Relaxed structures: Ti5Ge3

One point defect at a time was put into Ti5Ge3: Ti vacancy (11-fold site); Ge vacancy (10-fold site); H interstitial. The perfect cell has 32 atoms. Its lattice was held, and the atoms relaxed.

A neutral Ti vacancy (11-fold site) in Ti5Ge3 (Fmmm), 32-atom cell, relaxed in r2SCAN:
31
Lattice="-3.3236 -3.3236 -5.7953 -3.3236 -3.3236 5.7953 -6.6472 6.6472 0" pbc="T T T"
Ti -4.443 -1.119 -4.069
Ti -8.901 1.07 -4.019
Ge -6.651 0.018 -2.902
Ge -9.953 3.32 -2.902
Ti -5.56 -2.236 -1.762
Ti -8.892 -1.067 -1.767
Ti -11.038 1.079 -1.767
Ti -7.706 2.265 -1.79
Ti -2.248 -1.151 -1.74
Ti -4.475 1.076 -1.74
Ge -2.42 0.904 -0.098
Ge -5.74 -4.209 0.018
Ge -7.533 -2.416 0.018
Ge -10.893 -0.922 -0.016
Ge -9.045 0.926 -0.024
Ge -5.74 2.412 0.011
Ge -7.559 4.231 0.011
Ti -3.328 -3.317 0.06
Ge -4.27 -0.947 0.119
Ti -6.641 -0.005 0.06
Ti -8.943 -1.029 1.765
Ti -2.187 -1.033 1.763
Ti -11 1.028 1.765
Ti -4.357 1.137 1.763
Ti -7.721 2.25 1.781
Ge -6.685 0.029 2.91
Ge -9.942 3.285 2.91
Ti -4.381 -1.057 3.9
Ti -8.913 1.058 4.028
Ti -3.336 -3.307 5.758
Ti -6.63 -0.013 5.758

A neutral Ti vacancy (11-fold site) in Ti5Ge3 (Fmmm), 32-atom cell, relaxed in PBEsol:
31
Lattice="-3.3052 -3.3052 -5.7191 -3.3052 -3.3052 5.7191 -6.6103 6.6103 0" pbc="T T T"
Ti -4.418 -1.112 -3.998
Ti -8.856 1.059 -3.96
Ge -6.614 0.015 -2.861
Ge -9.9 3.302 -2.861
Ti -7.661 2.254 -1.774
Ti -5.528 -2.223 -1.737
Ti -8.844 -1.068 -1.746
Ti -2.246 -1.126 -1.732
Ti -10.984 1.071 -1.746
Ti -4.431 1.06 -1.732
Ge -2.404 0.901 -0.088
Ge -5.702 -4.181 0.031
Ge -7.486 -2.396 0.031
Ge -10.835 -0.919 -0.015
Ti -6.61 0.005 0.039
Ge -8.996 0.919 -0.031
Ge -5.702 2.398 0.002
Ti -9.911 3.306 0.039
Ge -7.517 4.213 0.002
Ge -4.264 -0.959 0.146
Ti -2.175 -1.029 1.744
Ti -4.334 1.13 1.744
Ti -8.895 -1.022 1.751
Ti -10.938 1.021 1.751
Ti -7.677 2.238 1.756
Ge -6.643 0.025 2.867
Ge -9.89 3.272 2.867
Ti -4.36 -1.055 3.841
Ti -8.861 1.054 3.966
Ti -3.315 -3.287 5.689
Ti -6.592 -0.01 5.689

A neutral Ti vacancy (11-fold site) in Ti5Ge3 (Fmmm), 32-atom cell, relaxed in r2SCAN+D3(BJ)-ATM:
31
Lattice="-3.3135 -3.3135 -5.7606 -3.3135 -3.3135 5.7606 -6.6271 6.6271 0" pbc="T T T"
Ti -4.426 -1.113 -4.035
Ti -8.875 1.065 -3.993
Ge -6.631 0.018 -2.882
Ge -9.922 3.309 -2.882
Ti -5.544 -2.231 -1.752
Ti -8.866 -1.065 -1.757
Ti -11.006 1.075 -1.757
Ti -7.681 2.259 -1.782
Ti -2.244 -1.14 -1.737
Ti -4.454 1.07 -1.737
Ge -2.411 0.902 -0.094
Ge -5.723 -4.194 0.024
Ge -7.507 -2.409 0.024
Ge -10.86 -0.92 -0.018
Ge -9.018 0.923 -0.026
Ge -5.721 2.404 0.01
Ge -7.537 4.22 0.01
Ti -3.318 -3.308 0.055
Ge -4.26 -0.947 0.125
Ti -6.622 -0.004 0.055
Ti -8.917 -1.025 1.756
Ti -2.181 -1.031 1.756
Ti -10.965 1.023 1.756
Ti -4.344 1.132 1.756
Ti -7.696 2.245 1.772
Ge -6.664 0.026 2.89
Ge -9.914 3.277 2.89
Ti -4.37 -1.057 3.869
Ti -8.887 1.053 3.999
Ti -3.326 -3.296 5.726
Ti -6.61 -0.012 5.726

A neutral Ge vacancy (10-fold site) in Ti5Ge3 (Fmmm), 32-atom cell, relaxed in r2SCAN:
{"group": "C222", "cell": {"a": 9.401, "b": 11.591, "c": 9.401}, "sites": [["Ge", "2b", 0, 0.5, 0], ["Ge", "2c", 0, 0.5, 0.5], ["Ge", "2d", 0, 0, 0.5], ["Ge", "4k", 0.25, 0.25, 0.1091], ["Ge", "4k", 0.25, 0.25, 0.389], ["Ge", "8l", 0.11, 0.2469, 0.7514], ["Ti", "4g", 0, 0.2469, 0], ["Ti", "4h", 0, 0.2495, 0.5], ["Ti", "8l", 0.0904, 0.4039, 0.249], ["Ti", "8l", 0.0942, 0.0949, 0.2568], ["Ti", "8l", 0.2406, 0.4045, 0.9078], ["Ti", "8l", 0.2491, 0.4039, 0.5917]]}

A neutral Ge vacancy (10-fold site) in Ti5Ge3 (Fmmm), 32-atom cell, relaxed in PBEsol:
{"group": "C222", "cell": {"a": 9.348, "b": 11.438, "c": 9.348}, "sites": [["Ge", "2b", 0, 0.5, 0], ["Ge", "2c", 0, 0.5, 0.5], ["Ge", "2d", 0, 0, 0.5], ["Ge", "4k", 0.25, 0.25, 0.1089], ["Ge", "4k", 0.25, 0.25, 0.3889], ["Ge", "8l", 0.1099, 0.247, 0.7514], ["Ti", "4g", 0, 0.246, 0], ["Ti", "4h", 0, 0.2495, 0.5], ["Ti", "8l", 0.0905, 0.4041, 0.249], ["Ti", "8l", 0.0942, 0.0939, 0.2556], ["Ti", "8l", 0.2418, 0.4055, 0.9077], ["Ti", "8l", 0.249, 0.4042, 0.5917]]}

A neutral Ge vacancy (10-fold site) in Ti5Ge3 (Fmmm), 32-atom cell, relaxed in r2SCAN+D3(BJ)-ATM:
{"group": "C222", "cell": {"a": 9.372, "b": 11.521, "c": 9.372}, "sites": [["Ge", "2b", 0, 0.5, 0], ["Ge", "2c", 0, 0.5, 0.5], ["Ge", "2d", 0, 0, 0.5], ["Ge", "4k", 0.25, 0.25, 0.1091], ["Ge", "4k", 0.25, 0.25, 0.3888], ["Ge", "8l", 0.11, 0.2468, 0.7515], ["Ti", "4g", 0, 0.246, 0], ["Ti", "4h", 0, 0.2494, 0.5], ["Ti", "8l", 0.0904, 0.404, 0.249], ["Ti", "8l", 0.0943, 0.0944, 0.2563], ["Ti", "8l", 0.241, 0.4049, 0.9078], ["Ti", "8l", 0.249, 0.4041, 0.5918]]}

A neutral H interstitial in Ti5Ge3 (Fmmm), 32-atom cell, relaxed in r2SCAN:
{"group": "Amm2", "cell": {"a": 9.401, "b": 9.401, "c": 11.591}, "sites": [["Ge", "4c", 0.1382, 0, 0.747], ["Ge", "4c", 0.3632, 0, 0.2441], ["Ge", "4d", 0, 0.1367, 0.249], ["Ge", "4e", 0.5, 0.1383, 0.7482], ["Ge", "8f", 0.2494, 0.2494, 0.4971], ["H", "2a", 0, 0, 0.4971], ["Ti", "4c", 0.1587, 0, 0.093], ["Ti", "4c", 0.1648, 0, 0.3985], ["Ti", "4c", 0.339, 0, 0.9009], ["Ti", "4c", 0.3416, 0, 0.5937], ["Ti", "4d", 0, 0.1589, 0.9008], ["Ti", "4d", 0, 0.1638, 0.5962], ["Ti", "4e", 0.5, 0.158, 0.4008], ["Ti", "4e", 0.5, 0.1619, 0.0928], ["Ti", "8f", 0.2497, 0.2496, 0.2471]]}

A neutral H interstitial in Ti5Ge3 (Fmmm), 32-atom cell, relaxed in PBEsol:
{"group": "Amm2", "cell": {"a": 9.348, "b": 9.348, "c": 11.438}, "sites": [["Ge", "4c", 0.1383, 0, 0.7474], ["Ge", "4c", 0.3631, 0, 0.2442], ["Ge", "4d", 0, 0.1367, 0.2489], ["Ge", "4e", 0.5, 0.1384, 0.7479], ["Ge", "8f", 0.2493, 0.2493, 0.4971], ["H", "2a", 0, 0, 0.4971], ["Ti", "4c", 0.1589, 0, 0.0925], ["Ti", "4c", 0.1647, 0, 0.3987], ["Ti", "4c", 0.3394, 0, 0.9014], ["Ti", "4c", 0.3411, 0, 0.5933], ["Ti", "4d", 0, 0.1593, 0.9013], ["Ti", "4d", 0, 0.1637, 0.5961], ["Ti", "4e", 0.5, 0.1582, 0.4012], ["Ti", "4e", 0.5, 0.1616, 0.0922], ["Ti", "8f", 0.2498, 0.2497, 0.2471]]}

A neutral H interstitial in Ti5Ge3 (Fmmm), 32-atom cell, relaxed in r2SCAN+D3(BJ)-ATM:
{"group": "Amm2", "cell": {"a": 9.372, "b": 9.372, "c": 11.521}, "sites": [["Ge", "4c", 0.1381, 0, 0.747], ["Ge", "4c", 0.3632, 0, 0.2441], ["Ge", "4d", 0, 0.1366, 0.249], ["Ge", "4e", 0.5, 0.1382, 0.7481], ["Ge", "8f", 0.2494, 0.2494, 0.4971], ["H", "2a", 0, 0, 0.4971], ["Ti", "4c", 0.1587, 0, 0.0928], ["Ti", "4c", 0.1648, 0, 0.3987], ["Ti", "4c", 0.3391, 0, 0.9011], ["Ti", "4c", 0.3416, 0, 0.5935], ["Ti", "4d", 0, 0.1589, 0.901], ["Ti", "4d", 0, 0.1638, 0.5961], ["Ti", "4e", 0.5, 0.1579, 0.401], ["Ti", "4e", 0.5, 0.1618, 0.0926], ["Ti", "8f", 0.2497, 0.2496, 0.2471]]}
